Relaxed structures: AlGeP

Films of AlGeP with (11-20) faces were cut to different thicknesses. Each has the bulk's composition, and bare surfaces. Indices refer to the conventional cell of the ordered crystal (P3m1). The in-plane lattice was held at the bulk's, and all atoms relaxed.

AlGeP (P3m1), relaxed in PBEsol (GPAW):
{"group": "P3m1", "cell": {"a": 3.922, "c": 9.645}, "sites": [["Al", "1a", 0, 0, 0.9995], ["Al", "1b", "1/3", "2/3", 0.3258], ["Ge", "1a", 0, 0, 0.7405], ["Ge", "1c", "2/3", "1/3", 0.651], ["P", "1b", "1/3", "2/3", 0.0807], ["P", "1c", "2/3", "1/3", 0.4052]]}

The (11-20) surface of AlGeP (P3m1), 3.9 Å film, relaxed in r2SCAN (VASP):
12
Lattice="9.6316 0 0 0 6.7844 0 0 0 14.961" pbc="T T F"
Ge 2.406 3.602 6.148
P 8.734 1.297 6.391
P 5.56 5.825 6.37
Al 6.626 0.916 7.243
Al 0.188 3.177 7.238
Ge 3.43 5.536 7.246
Ge 3.43 2.143 7.715
Al 6.626 4.308 7.718
Al 0.188 6.569 7.723
P 5.56 2.433 8.591
P 8.734 4.69 8.57
Ge 2.406 0.21 8.813

The (11-20) surface of AlGeP (P3m1), 3.9 Å film, relaxed in PBEsol (GPAW):
12
Lattice="9.6451 0 0 0 6.793 0 0 0 14.961" pbc="T T F"
Ge 2.401 3.633 6.116
P 5.561 5.829 6.349
P 8.742 1.306 6.367
Al 6.642 0.9 7.263
Al 0.2 3.169 7.271
Ge 3.435 5.542 7.275
Ge 3.435 2.145 7.686
Al 6.642 4.297 7.698
Al 0.2 6.565 7.69
P 5.561 2.433 8.612
P 8.742 4.703 8.594
Ge 2.401 0.236 8.845

The (11-20) surface of AlGeP (P3m1), 5.9 Å film, relaxed in r2SCAN (VASP):
18
Lattice="9.6316 0 0 0 6.7844 0 0 0 16.922" pbc="T T F"
Ge 2.556 3.334 6.135
P 8.816 1.122 6.351
P 5.704 5.671 6.378
Al 6.601 0.956 6.937
Al 0.145 3.163 6.883
Ge 3.48 5.462 6.917
Ge 2.356 0.248 8.461
Al 9.446 0.196 8.461
P 5.612 2.456 8.461
Ge 3.228 2.596 8.461
P 8.802 4.642 8.461
Al 6.414 4.72 8.461
Al 6.601 0.956 9.985
Al 0.145 3.163 10.039
Ge 3.48 5.462 10.005
P 5.704 5.671 10.544
P 8.816 1.122 10.571
Ge 2.556 3.334 10.787

The (11-20) surface of AlGeP (P3m1), 5.9 Å film, relaxed in PBEsol (GPAW):
18
Lattice="9.6451 0 0 0 6.793 0 0 0 16.922" pbc="T T F"
Ge 2.576 3.315 6.103
P 8.825 1.109 6.324
P 5.702 5.668 6.363
Al 0.166 3.138 6.916
Al 6.607 0.946 6.956
Ge 3.472 5.453 6.954
Al 9.425 0.223 8.461
Ge 2.344 0.306 8.461
P 5.631 2.484 8.461
Ge 3.244 2.66 8.461
P 8.822 4.66 8.461
Al 6.427 4.756 8.461
Al 6.607 0.946 9.966
Al 0.166 3.138 10.006
Ge 3.472 5.453 9.968
P 8.825 1.109 10.598
P 5.702 5.668 10.559
Ge 2.576 3.315 10.819

The (11-20) surface of AlGeP (P3m1), 7.8 Å film, relaxed in r2SCAN (VASP):
24
Lattice="9.6316 0 0 0 6.7844 0 0 0 18.883" pbc="T T F"
Ge 2.611 3.263 6.074
P 8.824 1.152 6.377
P 5.678 5.663 6.367
Ge 3.44 5.414 6.884
Al 6.629 0.92 7.007
Al 0.224 3.17 6.962
Al 9.536 0.121 8.372
Ge 3.291 2.441 8.362
Al 6.431 4.626 8.354
Ge 2.406 0.144 8.465
P 5.653 2.381 8.54
P 8.796 4.628 8.485
P 5.653 5.773 10.343
P 8.796 1.236 10.398
Ge 2.406 3.537 10.418
Al 6.431 1.233 10.529
Al 9.536 3.513 10.511
Ge 3.291 5.833 10.521
Al 6.629 4.312 11.876
Al 0.224 6.562 11.921
Ge 3.44 2.022 11.999
P 5.678 2.271 12.516
P 8.824 4.544 12.506
Ge 2.611 6.655 12.809

The (11-20) surface of AlGeP (P3m1), 7.8 Å film, relaxed in PBEsol (GPAW):
24
Lattice="9.6451 0 0 0 6.793 0 0 0 18.883" pbc="T T F"
Ge 2.623 3.258 6.055
P 5.679 5.664 6.343
P 8.841 1.14 6.356
Ge 3.436 5.409 6.908
Al 6.647 0.902 7.043
Al 0.244 3.148 7.006
Al 6.434 4.643 8.344
Al 9.537 0.13 8.374
Ge 3.298 2.47 8.36
Ge 2.402 0.165 8.472
P 8.803 4.642 8.488
P 5.664 2.395 8.554
P 5.664 5.792 10.329
P 8.803 1.245 10.395
Ge 2.402 3.562 10.411
Al 6.434 1.246 10.539
Al 9.537 3.527 10.509
Ge 3.298 5.866 10.523
Al 6.647 4.299 11.84
Al 0.244 6.545 11.877
Ge 3.436 2.012 11.975
P 5.679 2.268 12.54
P 8.841 4.536 12.527
Ge 2.623 6.655 12.828

The (11-20) surface of AlGeP (P3m1), 9.8 Å film, relaxed in r2SCAN (VASP):
30
Lattice="9.6316 0 0 0 6.7844 0 0 0 20.844" pbc="T T F"
Ge 2.622 3.237 6.052
P 8.848 1.119 6.395
P 5.704 5.622 6.405
Al 0.24 3.147 6.944
Ge 3.454 5.384 6.876
Al 6.647 0.892 6.989
Ge 2.42 0.142 8.422
Al 9.555 0.105 8.409
Ge 3.288 2.439 8.353
Al 6.442 4.61 8.417
P 5.649 2.37 8.489
P 8.808 4.615 8.465
Al 6.432 1.216 10.422
P 8.803 1.195 10.422
Ge 2.444 3.471 10.422
Al 9.562 3.474 10.422
P 5.694 5.72 10.422
Ge 3.324 5.758 10.422
Ge 2.42 0.142 12.422
Al 9.555 0.105 12.435
P 5.649 2.37 12.355
Al 6.442 4.61 12.427
P 8.808 4.615 12.379
Ge 3.288 2.439 12.491
Al 6.647 0.892 13.855
Al 0.24 3.147 13.9
Ge 3.454 5.384 13.968
P 8.848 1.119 14.449
P 5.704 5.622 14.439
Ge 2.622 3.237 14.792

The (11-20) surface of AlGeP (P3m1), 9.8 Å film, relaxed in PBEsol (GPAW):
30
Lattice="9.6451 0 0 0 6.793 0 0 0 20.844" pbc="T T F"
Ge 2.635 3.231 6.038
P 8.868 1.106 6.374
P 5.711 5.618 6.386
Ge 3.453 5.38 6.898
Al 6.667 0.874 7.017
Al 0.26 3.127 6.984
Ge 3.295 2.463 8.347
Al 9.56 0.112 8.409
Ge 2.418 0.16 8.421
Al 6.446 4.628 8.414
P 5.66 2.383 8.49
P 8.816 4.628 8.463
Al 6.436 1.223 10.422
P 8.809 1.198 10.422
Ge 2.436 3.48 10.422
Al 9.559 3.482 10.422
P 5.7 5.732 10.422
Ge 3.325 5.774 10.422
Al 9.56 0.112 12.435
Ge 2.418 0.16 12.423
P 5.66 2.383 12.354
Al 6.446 4.628 12.43
P 8.816 4.628 12.381
Ge 3.295 2.463 12.497
Al 6.667 0.874 13.827
Al 0.26 3.127 13.86
Ge 3.453 5.38 13.946
P 8.868 1.106 14.47
P 5.711 5.618 14.458
Ge 2.635 3.231 14.806
